Computed properties of InSi2PO8 (I-4m2)

InSi2PO8 was modelled from InSi2VO8 (I-4m2; itself made from HfSiO4 by substitution) by replacing V by P.

How was it computed?
Structure relaxed by PBEsol in the program VASP. Also run on that structure: LAK (VASP). Relaxed separately: the machine-learned potential PET-MAD-S 1.6.

Computing times, on virtual CPUs of a shared server
Method | k-points | One run
PBEsol (VASP) | 6×6×6 | 3.2 min on 1 CPU
LAK (VASP) | 6×6×6 | 12 min on 1 CPU
PET-MAD-S 1.6 | n/a | under 1 s on 1 CPU
One run is the wall time to compute the 12-atom cell from scratch, at fixed geometry with those k-points, plus any analysis of its bands, orbitals and charges, which differs between methods.

A machine-learned potential finds that this structure, once disturbed, distorts and gains at least 494 meV per atom. The formation energy's elemental references include orthorhombic P.

Where are the atoms?
data_InSi2PO8
_symmetry_space_group_name_H-M 'I-4m2'
_symmetry_Int_Tables_number 119
_cell_length_a 6.243
_cell_length_b 6.243
_cell_length_c 5.965
_cell_angle_alpha 90
_cell_angle_beta 90
_cell_angle_gamma 90
loop_
_atom_site_label
_atom_site_fract_x
_atom_site_fract_y
_atom_site_fract_z
O1 0 0.2108 0.3262
O2 0.3209 0 0.0533
Si1 0.5 0 0.25
Si2 0 0 0.5
P1 0 0.5 0.25
In1 0 0 0

In has 8 O at 2.03 to 2.35 Å; Si has 4 O at 1.62 to 1.68 Å; P has 8 O at 1.86 to 2.13 Å.

What is known of its stability?
At 0 K, PET-MAD-S 1.6 finds it unstable, with imaginary vibration at the zone centre (down to 383i cm⁻¹).

What does the calculation predict?
Property | Method and value
Band gap (eV) | PBEsol gives 0.00, LAK gives 0.53
Formation energy (eV/atom) | PBEsol gives −1.759
Volume per atom (Å³) | PBEsol gives 9.69, PET-MAD-S 1.6 gives 9.64

It has no band gap in PBEsol.